Relaxed structures: ScTaO4

The crystal structure of ScTaO4 was changed from P-4m2 to P2/c or C2/c. The composition was held, and the atoms and the lattice relaxed within each structure's symmetry.

ScTaO4 (C2/c), relaxed in PBEsol (VASP):
{"group": "C2/c", "cell": {"a": 6.741, "b": 10.552, "c": 4.926, "beta": 131.64}, "sites": [["O", "8f", 0.175, 0.2141, 0.6685], ["O", "8f", 0.2488, 0.0323, 0.2393], ["Sc", "4e", 0, 0.3654, 0.25], ["Ta", "4e", 0, 0.1038, 0.75]]}
